Relaxed structures: PtSiS

Films of PtSiS with (100) faces were cut to different thicknesses. Each has the bulk's composition, and bare surfaces. The in-plane lattice was held at the bulk's, and all atoms relaxed.

PtSiS (Pca21), relaxed in PBEsol (VASP):
{"group": "Pca2_1", "cell": {"a": 5.761, "b": 5.828, "c": 5.714}, "sites": [["Pt", "4a", 0.0089, 0.2428, 0.9997], ["S", "4a", 0.1121, 0.6397, 0.1052], ["Si", "4a", 0.1098, 0.1314, 0.3879]]}

The (100) surface of PtSiS (Pca21), 5.8 Å film, relaxed in PBEsol (VASP):
12
Lattice="5.8283 0 0 0 5.7142 0 0 0 17.1723" pbc="T T F"
S 2.172 2.194 6.519
S 3.656 5.051 6.519
Pt 1.438 0.049 7.302
Pt 4.391 2.906 7.303
Si 4.981 0.655 7.616
Si 0.847 3.512 7.616
Si 0.847 0.655 9.557
Si 4.981 3.512 9.557
Pt 4.391 0.049 9.87
Pt 1.438 2.906 9.87
S 3.656 2.194 10.653
S 2.172 5.051 10.653

The (100) surface of PtSiS (Pca21), 5.8 Å film, relaxed in r2SCAN (VASP):
12
Lattice="5.8846 0 0 0 5.7448 0 0 0 17.1723" pbc="T T F"
S 2.176 2.221 6.516
S 3.709 5.093 6.516
Pt 1.427 0.043 7.301
Pt 4.457 2.915 7.301
Si 5.028 0.65 7.614
Si 0.857 3.523 7.614
Si 0.857 0.65 9.558
Si 5.028 3.523 9.558
Pt 4.457 0.043 9.872
Pt 1.427 2.915 9.872
S 3.709 2.221 10.656
S 2.176 5.093 10.656

The (100) surface of PtSiS (Pca21), 8.6 Å film, relaxed in PBEsol (VASP):
18
Lattice="5.8283 0 0 0 5.7142 0 0 0 20.0528" pbc="T T F"
S 2.221 2.231 6.447
Si 5.26 0.786 6.942
Pt 4.448 2.834 7.182
Pt 1.539 0.028 7.291
S 3.763 5.047 7.449
Si 0.844 3.458 7.676
Si 0.774 0.647 9.488
S 3.673 2.233 9.455
Pt 1.413 2.86 9.993
Pt 4.415 0.002 10.06
Si 5.054 3.504 10.565
S 2.155 5.09 10.598
Si 4.984 0.601 12.377
S 2.066 2.19 12.604
Pt 4.289 2.885 12.761
Pt 1.381 5.691 12.87
Si 0.569 3.643 13.11
S 3.608 5.089 13.606

The (100) surface of PtSiS (Pca21), 11.5 Å film, relaxed in PBEsol (VASP):
24
Lattice="5.8283 0 0 0 5.7142 0 0 0 22.9332" pbc="T T F"
S 2.156 2.263 6.402
Si 5.194 0.81 6.918
Pt 4.387 2.864 7.142
Pt 1.478 0.045 7.289
S 3.706 5.075 7.542
Si 0.79 3.456 7.691
S 3.66 2.237 9.43
Si 0.731 0.631 9.465
Pt 1.382 2.832 9.982
Pt 4.379 5.701 10.073
Si 5.022 3.467 10.634
S 2.086 5.069 10.641
Si 5.022 0.61 12.299
S 2.086 2.212 12.293
Pt 4.379 2.843 12.861
Pt 1.382 5.689 12.951
Si 0.731 3.488 13.469
S 3.66 5.094 13.503
Si 0.79 0.599 15.242
S 3.706 2.218 15.392
Pt 1.478 2.902 15.645
Pt 4.387 0.007 15.791
Si 5.194 3.667 16.015
S 2.156 5.12 16.531

The (100) surface of PtSiS (Pca21), 11.5 Å film, relaxed in r2SCAN (VASP):
24
Lattice="5.8846 0 0 0 5.7448 0 0 0 22.9332" pbc="T T F"
S 2.178 2.3 6.349
Si 5.226 0.814 6.9
Pt 4.471 2.886 7.033
Pt 1.459 0.05 7.263
S 3.738 5.107 7.424
Si 0.802 3.466 7.625
S 3.695 2.249 9.44
Si 0.743 0.619 9.463
Pt 1.372 2.84 9.94
Pt 4.452 5.73 10.1
Si 5.07 3.474 10.597
S 2.1 5.101 10.618
Si 5.07 0.601 12.336
S 2.1 2.228 12.315
Pt 4.452 2.858 12.834
Pt 1.372 5.712 12.993
Si 0.743 3.492 13.47
S 3.695 5.121 13.493
Si 0.802 0.594 15.308
S 3.738 2.234 15.509
Pt 1.459 2.922 15.671
Pt 4.471 0.014 15.9
Si 5.226 3.686 16.033
S 2.178 5.172 16.584
